Relaxed structures: Sr2FeNbO6

In Sr2FeNbO6, every Fe atom was replaced by Sc or Ti. Each began in the structure of Sr2FeNbO6, and the atoms and the lattice relaxed within its symmetry.

Sr2FeNbO6 (I4/m), spin-polarized, not the ground state, relaxed in PBEsol (GPAW):
{"group": "I4/m", "cell": {"a": 5.562, "c": 7.996}, "sites": [["Fe", "2a", 0, 0, 0], ["Nb", "2b", 0, 0, 0.5], ["O", "4e", 0, 0, 0.2528], ["O", "8h", 0.2066, 0.7114, 0.5], ["Sr", "4d", 0, 0.5, 0.25]]}

Sr2FeNbO6 (I4/m), spin-polarized, not the ground state, relaxed in optPBE-vdW (VASP) (doubtful):
{"group": "I4/m", "cell": {"a": 5.6, "c": 7.908}, "sites": [["Fe", "2a", 0, 0, 0], ["Nb", "2b", 0, 0, 0.5], ["O", "4e", 0, 0, 0.2474], ["O", "8h", 0.2282, 0.2698, 0], ["Sr", "4d", 0, 0.5, 0.25]]}

Sr2FeNbO6 (I4/m), spin-polarized, not the ground state, relaxed in vdW-DF2 (SIESTA):
{"group": "I4/m", "cell": {"a": 5.731, "c": 8.234}, "sites": [["Fe", "2a", 0, 0, 0], ["Nb", "2b", 0, 0, 0.5], ["O", "4e", 0, 0, 0.2531], ["O", "8h", 0.2052, 0.7113, 0.5], ["Sr", "4d", 0, 0.5, 0.25]]}

Sr2ScNbO6 (I4/m), relaxed in r2SCAN (VASP):
{"group": "I4/m", "cell": {"a": 5.674, "c": 8.172}, "sites": [["Nb", "2b", 0, 0, 0.5], ["O", "4e", 0, 0, 0.2564], ["O", "8h", 0.1956, 0.7096, 0.5], ["Sc", "2a", 0, 0, 0], ["Sr", "4d", 0, 0.5, 0.25]]}

Sr2ScNbO6 (I4/m), relaxed in optPBE-vdW (VASP):
{"group": "I4/m", "cell": {"a": 5.713, "c": 8.23}, "sites": [["Nb", "2b", 0, 0, 0.5], ["O", "4e", 0, 0, 0.2562], ["O", "8h", 0.1953, 0.7089, 0.5], ["Sc", "2a", 0, 0, 0], ["Sr", "4d", 0, 0.5, 0.25]]}

Sr2ScNbO6 (I4/m), relaxed in vdW-DF2 (SIESTA):
{"group": "I4/m", "cell": {"a": 5.798, "c": 8.34}, "sites": [["Nb", "2b", 0, 0, 0.5], ["O", "4e", 0, 0, 0.2557], ["O", "8h", 0.1965, 0.7093, 0.5], ["Sc", "2a", 0, 0, 0], ["Sr", "4d", 0, 0.5, 0.25]]}

Sr2TiNbO6 (I4/m), relaxed in r2SCAN (VASP):
{"group": "I4/m", "cell": {"a": 5.611, "c": 7.976}, "sites": [["Nb", "2b", 0, 0, 0.5], ["O", "4e", 0, 0, 0.2487], ["O", "8h", 0.2257, 0.2716, 0], ["Sr", "4d", 0, 0.5, 0.25], ["Ti", "2a", 0, 0, 0]]}

Sr2TiNbO6 (I4/m), relaxed in optPBE-vdW (VASP):
{"group": "I4/m", "cell": {"a": 5.651, "c": 8.043}, "sites": [["Nb", "2b", 0, 0, 0.5], ["O", "4e", 0, 0, 0.2488], ["O", "8h", 0.2228, 0.2748, 0], ["Sr", "4d", 0, 0.5, 0.25], ["Ti", "2a", 0, 0, 0]]}

Sr2TiNbO6 (I4/m), relaxed in vdW-DF2 (SIESTA):
{"group": "I4/m", "cell": {"a": 5.732, "c": 8.168}, "sites": [["Nb", "2b", 0, 0, 0.5], ["O", "4e", 0, 0, 0.2486], ["O", "8h", 0.2198, 0.2773, 0], ["Sr", "4d", 0, 0.5, 0.25], ["Ti", "2a", 0, 0, 0]]}

Sr2ScNbO6 (I4/m), held on the lattice of Sr2FeNbO6, relaxed in r2SCAN (VASP):
{"group": "I4/m", "cell": {"a": 5.593, "c": 8.007}, "sites": [["Nb", "2b", 0, 0, 0.5], ["O", "4e", 0, 0, 0.2552], ["O", "8h", 0.1937, 0.7061, 0.5], ["Sc", "2a", 0, 0, 0], ["Sr", "4d", 0, 0.5, 0.25]]}

Sr2ScNbO6 (I4/m), held on the lattice of Sr2FeNbO6, relaxed in PBEsol (GPAW):
{"group": "I4/m", "cell": {"a": 5.562, "c": 7.993}, "sites": [["Nb", "2b", 0, 0, 0.5], ["O", "4e", 0, 0, 0.2551], ["O", "8h", 0.1918, 0.7038, 0.5], ["Sc", "2a", 0, 0, 0], ["Sr", "4d", 0, 0.5, 0.25]]}

Sr2ScNbO6 (I4/m), held on the lattice of Sr2FeNbO6, relaxed in optPBE-vdW (VASP) (doubtful: a control may not isolate what it is meant to, or may not be quite as described):
{"group": "I4/m", "cell": {"a": 5.556, "c": 7.857}, "sites": [["Nb", "2b", 0, 0, 0.5], ["O", "4e", 0, 0, 0.2538], ["O", "8h", 0.1932, 0.7037, 0.5], ["Sc", "2a", 0, 0, 0], ["Sr", "4d", 0, 0.5, 0.25]]}

Sr2ScNbO6 (I4/m), held on the lattice of Sr2FeNbO6, relaxed in vdW-DF2 (SIESTA):
{"group": "I4/m", "cell": {"a": 5.73, "c": 8.234}, "sites": [["Nb", "2b", 0, 0, 0.5], ["O", "4e", 0, 0, 0.255], ["O", "8h", 0.1951, 0.7068, 0.5], ["Sc", "2a", 0, 0, 0], ["Sr", "4d", 0, 0.5, 0.25]]}
